Relaxed structures: PrCoMnSi2

In PrCoMnSi2, every Pr atom was replaced by La, Er or Lu. Each began in the structure of PrCoMnSi2, and the atoms and the lattice relaxed within its symmetry.

LuCoMnSi2 (I-4m2), held on the lattice of PrCoMnSi2, spin-polarized, relaxed in PBEsol (VASP):
{"group": "I-4m2", "cell": {"a": 3.956, "c": 9.443}, "sites": [["Co", "2c", 0, 0.5, 0.25], ["Lu", "2a", 0, 0, 0], ["Mn", "2d", 0, 0.5, 0.75], ["Si", "4e", 0, 0, 0.3687]]}
